Relaxed structures: MoGe2

In MoGe2, one Ge atom in 18 was replaced by Ga or Bi. All runs used one cell of 27 atoms, in which the atoms and the lattice relaxed.

Ga substituting for Ge in MoGe2 (I4/mmm), 1 in 18, relaxed in PBE (GPAW):
{"group": "I4mm", "cell": {"a": 9.994, "c": 8.296}, "sites": [["Ga", "2a", 0, 0, 0.9986], ["Ge", "2a", 0, 0, 0.6777], ["Ge", "8c", 0.1656, 0.1656, 0.1711], ["Ge", "8c", 0.1665, 0.1665, 0.4958], ["Ge", "8d", 0, 0.3319, 0.9945], ["Ge", "8d", 0, 0.3339, 0.6708], ["Mo", "2a", 0, 0, 0.3366], ["Mo", "8c", 0.1686, 0.1686, 0.831], ["Mo", "8d", 0, 0.3339, 0.3335]]}

Bi substituting for Ge in MoGe2 (I4/mmm), 1 in 18, relaxed in PBE (GPAW):
{"group": "I4mm", "cell": {"a": 10.08, "c": 8.403}, "sites": [["Bi", "2a", 0, 0, 0.0022], ["Ge", "2a", 0, 0, 0.6636], ["Ge", "8c", 0.1667, 0.1667, 0.4952], ["Ge", "8c", 0.1721, 0.1721, 0.1774], ["Ge", "8d", 0, 0.3343, 0.6708], ["Ge", "8d", 0, 0.3345, 0.9935], ["Mo", "2a", 0, 0, 0.3421], ["Mo", "8c", 0.1691, 0.1691, 0.8286], ["Mo", "8d", 0, 0.3338, 0.3325]]}
